Orthorhombic CdNi2Nb2O9 from first principles

The starting structure is that of CaBi2Ta2O9 (Cmc21), with Bi replaced by Ni, Ca replaced by Cd, and Ta replaced by Nb.

Method
VASP relaxed the atoms and the lattice in PBE+U, with PBE PAW potentials (O, Ni_pv, Nb_pv, Cd), a 520 eV cutoff, Gaussian smearing of 0.05 eV, U = 6.2 eV on Ni d and 4×4×4 k-points along the computed cell's own vectors. r2SCAN was run once at that geometry, with no U, from the same starting spins. The spins are collinear and spin–orbit coupling is left out, so no moment has an orbital part. An atom's moment is the part within a sphere round it, so the atoms' moments needn't add up to the cell's. In a test, such moments on V to Ni lay typically 0.2 to 0.4 μB from measured ordered moments. In a test, a search of spin orders like the one below ended with antiparallel spins for three in four known antiferromagnets, and with parallel ones for seven in eight ferromagnets.

Computing times, on virtual CPUs of a shared Intel Xeon server
Method | k-points | Work | Runs | Total CPU time
PBE+U (VASP) | 4×4×4 | 1 cell of 28 atoms, relaxed | 10 | 54 h
r2SCAN (VASP) | 4×4×4 | 1 cell of 28 atoms, fixed geometry | 1 | 10 h
A total includes any relaxation, mostly from another method's geometry, and further runs for band edges, spin states, other properties or references, whose cells and meshes can differ.

The atoms moved far, or the cell changed much in shape, as it relaxed. So its bonds may not be those of the starting structure. In a metal, r2SCAN tends to overstate moments. The PBE+U formation energy is against the pure elements, each relaxed by the same method but with no U on Ni. It includes the fitted corrections of Wang et al. (2021) that the Materials Project uses: −0.687 eV for each O and −2.541 eV for each Ni. In a test on known compounds, such values lay typically 0.05 eV per atom from measured enthalpies, and over 0.18 in one case of ten. It doesn't show whether the crystal is stable against other compounds.

Structure
The crystal is orthorhombic (Cmc21). Its 28-atom cell in POSCAR format:
CdNi2Nb2O9
1.0
0 5.3956 0
0 0 5.4872
11.9519 -2.6978 0
O Ni Nb Cd
18 4 4 2
Direct
0.0532 0.9302 0.3212
0.3459 0.1232 0.8009
0.649 0.8858 0
0.351 0.3858 0
0.545 0.1232 0.1991
0.9142 0.8126 0.5099
0.268 0.4302 0.3212
0.1083 0.7061 0.1227
0.9856 0.7061 0.8773
0.455 0.6232 0.8009
0.9468 0.4302 0.6788
0.8917 0.2061 0.8773
0.0858 0.3126 0.4901
0.6541 0.6232 0.1991
0.5957 0.3126 0.5099
0.0144 0.2061 0.1227
0.732 0.9302 0.6788
0.4043 0.8126 0.4901
0.3205 0.1316 0.4188
0.9018 0.1316 0.5812
0.0982 0.6316 0.4188
0.6795 0.6316 0.5812
0.6557 0.9429 0.8244
0.3443 0.4429 0.1756
0.1687 0.4429 0.8244
0.8313 0.9429 0.1756
0.7604 0.4711 0
0.2396 0.9711 0

Spin moments in μB, in the same order of atoms:
PBE+U: −0.06 0.00 −0.02 −0.02 0.00 −0.41 −0.06 −0.01 −0.01 0.00 −0.06 −0.01 −0.41 0.00 −0.41 −0.01 −0.06 −0.41 1.53 1.53 1.53 1.53 0.02 0.02 0.02 0.02 0.00 0.00
r2SCAN: 0.03 0.00 0.00 0.00 0.00 0.14 0.03 0.00 0.00 0.00 0.03 0.00 0.14 0.00 0.14 0.00 0.03 0.14 1.22 1.22 1.22 1.22 0.02 0.02 0.02 0.02 0.00 0.00

Results
Property | Method and value
Net spin moment of the 28-atom cell | PBE+U gives 4.00 μB, r2SCAN gives 5.86 μB
Formation energy | PBE+U gives −1.976 eV/atom
Volume | PBE+U gives 12.64 Å³ per atom

In PBE+U the state given has antiparallel spins that don't cancel, and no gap or one of under 0.1 eV. Its spins started with sizes of 3 μB on Ni and 0.6 μB on Nb. The crystal was first relaxed from a start with parallel spins, and two other patterns of signs were then tried at that geometry. The first state is the one given. The nearest other had antiparallel spins that cancel, and lay 104 meV per atom of Ni above it. An order that wasn't tried may lie lower. The relaxation kept the symmetry of the atoms and their starting spins. Any distortions of under 0.02 Å were then averaged out. r2SCAN reached another spin state than PBE+U did.